Tetragonal Mg2Sc2Cd3Zn from first principles

This crystal was derived from Mg2Sc2Au3Zn (P-4m2) by replacing Au by Cd.

How was it computed?
Structure relaxed by r2SCAN in a DFT program. Relaxed separately: PBEsol.

Computing times, on virtual CPUs of a shared AMD EPYC server
Method | k-points | One run
r2SCAN | 8×8×6 | 1.8 min on 1 CPU
PBEsol | 8×8×6 | 58 s on 1 CPU
r2SCAN+SOC | 8×8×6 | 2.4 min on 2 CPUs
HSE06 | 7×7×5 | 76 s on 6 CPUs
HSE12s | 7×7×5 | 60 s on 6 CPUs
One run is the wall time to compute the 8-atom cell from scratch, at fixed geometry with those k-points, plus any analysis of its bands, orbitals and charges, which differs between methods.

The resistivity is only the part that phonons cause in a perfect, ordered crystal, by the Boltzmann equation with harmonic phonons and no thermal expansion. In tests, half of 74 compounds measured 1.1 to 2 times r2SCAN's value, or 1.2 to 2.1 times PBEsol's, in part from their defects. A quarter measured more, carbides often several times as much, and a few about a third less than was computed. The mean over directions is the inverse of the mean conductivity, and is near a polycrystal's value.

What does the calculation predict?
Property | r2SCAN | PBEsol
Formation energy (eV/atom) | −0.286 | −0.283
Volume per atom (Å³) | 20.07 | 19.57
Resistivity from phonons at 300 K (mean over directions), in μΩ cm | 12.0 | 12.3
Bulk modulus (GPa) | n/a | 68

It has no band gap in r2SCAN. It has none in HSE06 or HSE12s either.

What is known of its stability?
At 0 K, r2SCAN finds no imaginary vibration in a supercell of 144 atoms.

Where are the atoms?
The crystal is tetragonal (P-4m2). Its primitive cell in JSON:
{"lattice_angstrom": [[4.8297, 0.0, 0.0], [0.0, 4.8297, 0.0], [0.0, 0.0, 6.8828]], "species": ["Mg", "Mg", "Sc", "Sc", "Zn", "Cd", "Cd", "Cd"], "fractional": [[0.0, 0.5, 0.7438], [0.5, 0.0, 0.2562], [0.0, 0.5, 0.2611], [0.5, 0.0, 0.7389], [0.0, 0.0, 0.5], [0.0, 0.0, 0.0], [0.5, 0.5, 0.0], [0.5, 0.5, 0.5]]}